Relaxed structures: In2Si2O7

In In2Si2O7, one Si atom in 8 was replaced by Cd or Pb. All runs used one cell of 44 atoms, in which the atoms and the lattice relaxed.

Cd substituting for Si in In2Si2O7 (Fd-3m), 1 in 8, spin-polarized, relaxed in HSE06:
{"group": "P2/m", "cell": {"a": 6.879, "b": 6.624, "c": 9.569, "beta": 93.14}, "sites": [["Cd", "1d", 0.5, 0, 0], ["In", "1b", 0, 0.5, 0], ["In", "1c", 0, 0, 0.5], ["In", "1e", 0.5, 0.5, 0], ["In", "1g", 0.5, 0, 0.5], ["In", "4o", 0.2467, 0.2546, 0.7442], ["O", "2m", 0.2156, 0, 0.8969], ["O", "2m", 0.2583, 0, 0.6172], ["O", "2m", 0.2638, 0, 0.3136], ["O", "2n", 0.2249, 0.5, 0.1946], ["O", "2n", 0.2347, 0.5, 0.8784], ["O", "2n", 0.2487, 0.5, 0.5766], ["O", "4o", 0.0472, 0.2954, 0.3753], ["O", "4o", 0.0851, 0.1949, 0.1134], ["O", "4o", 0.4306, 0.3063, 0.3852], ["O", "4o", 0.4608, 0.2391, 0.1421], ["Si", "1a", 0, 0, 0], ["Si", "1f", 0, 0.5, 0.5], ["Si", "1h", 0.5, 0.5, 0.5], ["Si", "4o", 0.2492, 0.2537, 0.2535]]}

Cd substituting for Si in In2Si2O7 (Fd-3m), 1 in 8, spin-polarized, relaxed in PBEsol:
{"group": "P2/m", "cell": {"a": 6.896, "b": 6.654, "c": 9.607, "beta": 92.96}, "sites": [["Cd", "1d", 0.5, 0, 0], ["In", "1b", 0, 0.5, 0], ["In", "1c", 0, 0, 0.5], ["In", "1e", 0.5, 0.5, 0], ["In", "1g", 0.5, 0, 0.5], ["In", "4o", 0.2474, 0.2539, 0.7449], ["O", "2m", 0.2138, 0, 0.8959], ["O", "2m", 0.2584, 0, 0.6169], ["O", "2m", 0.2637, 0, 0.3137], ["O", "2n", 0.2237, 0.5, 0.1952], ["O", "2n", 0.2341, 0.5, 0.8784], ["O", "2n", 0.2494, 0.5, 0.5763], ["O", "4o", 0.0473, 0.2952, 0.375], ["O", "4o", 0.0862, 0.1954, 0.1128], ["O", "4o", 0.431, 0.3059, 0.3855], ["O", "4o", 0.4602, 0.2409, 0.1428], ["Si", "1a", 0, 0, 0], ["Si", "1f", 0, 0.5, 0.5], ["Si", "1h", 0.5, 0.5, 0.5], ["Si", "4o", 0.2502, 0.2532, 0.2532]]}

Cd substituting for Si in In2Si2O7 (Fd-3m), 1 in 8, spin-polarized, relaxed in r2SCAN:
{"group": "P2/m", "cell": {"a": 6.893, "b": 6.641, "c": 9.595, "beta": 93.08}, "sites": [["Cd", "1d", 0.5, 0, 0], ["In", "1b", 0, 0.5, 0], ["In", "1c", 0, 0, 0.5], ["In", "1e", 0.5, 0.5, 0], ["In", "1g", 0.5, 0, 0.5], ["In", "4o", 0.2469, 0.2541, 0.7446], ["O", "2m", 0.2134, 0, 0.8961], ["O", "2m", 0.2586, 0, 0.6169], ["O", "2m", 0.2641, 0, 0.3132], ["O", "2n", 0.224, 0.5, 0.1956], ["O", "2n", 0.2341, 0.5, 0.8786], ["O", "2n", 0.2489, 0.5, 0.5763], ["O", "4o", 0.0475, 0.2953, 0.3751], ["O", "4o", 0.0866, 0.195, 0.1129], ["O", "4o", 0.4304, 0.3065, 0.3856], ["O", "4o", 0.4602, 0.2408, 0.143], ["Si", "1a", 0, 0, 0], ["Si", "1f", 0, 0.5, 0.5], ["Si", "1h", 0.5, 0.5, 0.5], ["Si", "4o", 0.2503, 0.2534, 0.2533]]}

Cd substituting for Si in In2Si2O7 (Fd-3m), 1 in 8, spin-polarized, relaxed in r2SCAN+rVV10:
{"group": "P2/m", "cell": {"a": 6.866, "b": 6.634, "c": 9.57, "beta": 92.83}, "sites": [["Cd", "1d", 0.5, 0, 0], ["In", "1b", 0, 0.5, 0], ["In", "1c", 0, 0, 0.5], ["In", "1e", 0.5, 0.5, 0], ["In", "1g", 0.5, 0, 0.5], ["In", "4o", 0.247, 0.254, 0.7446], ["O", "2m", 0.2141, 0, 0.8963], ["O", "2m", 0.2581, 0, 0.6171], ["O", "2m", 0.2634, 0, 0.3136], ["O", "2n", 0.2249, 0.5, 0.1948], ["O", "2n", 0.2346, 0.5, 0.8783], ["O", "2n", 0.2489, 0.5, 0.5759], ["O", "4o", 0.0478, 0.2957, 0.3751], ["O", "4o", 0.0858, 0.1951, 0.1132], ["O", "4o", 0.4315, 0.3062, 0.3852], ["O", "4o", 0.4602, 0.24, 0.1426], ["Si", "1a", 0, 0, 0], ["Si", "1f", 0, 0.5, 0.5], ["Si", "1h", 0.5, 0.5, 0.5], ["Si", "4o", 0.2502, 0.2534, 0.2532]]}

Pb substituting for Si in In2Si2O7 (Fd-3m), 1 in 8, relaxed in HSE06:
{"group": "P2/m", "cell": {"a": 6.904, "b": 6.628, "c": 9.585, "beta": 93.46}, "sites": [["In", "1b", 0, 0.5, 0], ["In", "1c", 0, 0, 0.5], ["In", "1e", 0.5, 0.5, 0], ["In", "1g", 0.5, 0, 0.5], ["In", "4o", 0.244, 0.2558, 0.7428], ["O", "2m", 0.2167, 0, 0.8979], ["O", "2m", 0.2588, 0, 0.6175], ["O", "2m", 0.2652, 0, 0.3131], ["O", "2n", 0.223, 0.5, 0.1954], ["O", "2n", 0.2348, 0.5, 0.8788], ["O", "2n", 0.2478, 0.5, 0.5775], ["O", "4o", 0.047, 0.2947, 0.3757], ["O", "4o", 0.0872, 0.1947, 0.1128], ["O", "4o", 0.429, 0.3068, 0.386], ["O", "4o", 0.4615, 0.2384, 0.1419], ["Pb", "1d", 0.5, 0, 0], ["Si", "1a", 0, 0, 0], ["Si", "1f", 0, 0.5, 0.5], ["Si", "1h", 0.5, 0.5, 0.5], ["Si", "4o", 0.2492, 0.2553, 0.2539]]}

Pb substituting for Si in In2Si2O7 (Fd-3m), 1 in 8, relaxed in PBEsol:
{"group": "P2/m", "cell": {"a": 6.928, "b": 6.656, "c": 9.626, "beta": 93.43}, "sites": [["In", "1b", 0, 0.5, 0], ["In", "1c", 0, 0, 0.5], ["In", "1e", 0.5, 0.5, 0], ["In", "1g", 0.5, 0, 0.5], ["In", "4o", 0.2446, 0.2559, 0.7426], ["O", "2m", 0.2152, 0, 0.8963], ["O", "2m", 0.259, 0, 0.6173], ["O", "2m", 0.2648, 0, 0.3133], ["O", "2n", 0.222, 0.5, 0.1954], ["O", "2n", 0.2346, 0.5, 0.8787], ["O", "2n", 0.2483, 0.5, 0.5771], ["O", "4o", 0.0469, 0.2945, 0.3756], ["O", "4o", 0.088, 0.195, 0.1121], ["O", "4o", 0.4292, 0.3063, 0.3861], ["O", "4o", 0.4616, 0.24, 0.1428], ["Pb", "1d", 0.5, 0, 0], ["Si", "1a", 0, 0, 0], ["Si", "1f", 0, 0.5, 0.5], ["Si", "1h", 0.5, 0.5, 0.5], ["Si", "4o", 0.2488, 0.2551, 0.2539]]}

Pb substituting for Si in In2Si2O7 (Fd-3m), 1 in 8, relaxed in r2SCAN:
{"group": "P2/m", "cell": {"a": 6.916, "b": 6.646, "c": 9.609, "beta": 93.39}, "sites": [["In", "1b", 0, 0.5, 0], ["In", "1c", 0, 0, 0.5], ["In", "1e", 0.5, 0.5, 0], ["In", "1g", 0.5, 0, 0.5], ["In", "4o", 0.2443, 0.2559, 0.7427], ["O", "2m", 0.2156, 0, 0.8973], ["O", "2m", 0.2589, 0, 0.6175], ["O", "2m", 0.2649, 0, 0.3131], ["O", "2n", 0.2228, 0.5, 0.1956], ["O", "2n", 0.2348, 0.5, 0.8787], ["O", "2n", 0.2478, 0.5, 0.5771], ["O", "4o", 0.0473, 0.2949, 0.3757], ["O", "4o", 0.0877, 0.1947, 0.1126], ["O", "4o", 0.4291, 0.3069, 0.386], ["O", "4o", 0.4614, 0.2392, 0.1426], ["Pb", "1d", 0.5, 0, 0], ["Si", "1a", 0, 0, 0], ["Si", "1f", 0, 0.5, 0.5], ["Si", "1h", 0.5, 0.5, 0.5], ["Si", "4o", 0.2491, 0.2554, 0.254]]}

Pb substituting for Si in In2Si2O7 (Fd-3m), 1 in 8, relaxed in r2SCAN+rVV10:
{"group": "P2/m", "cell": {"a": 6.887, "b": 6.641, "c": 9.586, "beta": 93.13}, "sites": [["In", "1b", 0, 0.5, 0], ["In", "1c", 0, 0, 0.5], ["In", "1e", 0.5, 0.5, 0], ["In", "1g", 0.5, 0, 0.5], ["In", "4o", 0.2446, 0.2559, 0.7426], ["O", "2m", 0.216, 0, 0.8973], ["O", "2m", 0.2584, 0, 0.6177], ["O", "2m", 0.2641, 0, 0.3135], ["O", "2n", 0.2234, 0.5, 0.195], ["O", "2n", 0.2353, 0.5, 0.8784], ["O", "2n", 0.248, 0.5, 0.5765], ["O", "4o", 0.0476, 0.2953, 0.3757], ["O", "4o", 0.0871, 0.1948, 0.1128], ["O", "4o", 0.4302, 0.3067, 0.3856], ["O", "4o", 0.4613, 0.2388, 0.1424], ["Pb", "1d", 0.5, 0, 0], ["Si", "1a", 0, 0, 0], ["Si", "1f", 0, 0.5, 0.5], ["Si", "1h", 0.5, 0.5, 0.5], ["Si", "4o", 0.249, 0.2554, 0.2539]]}
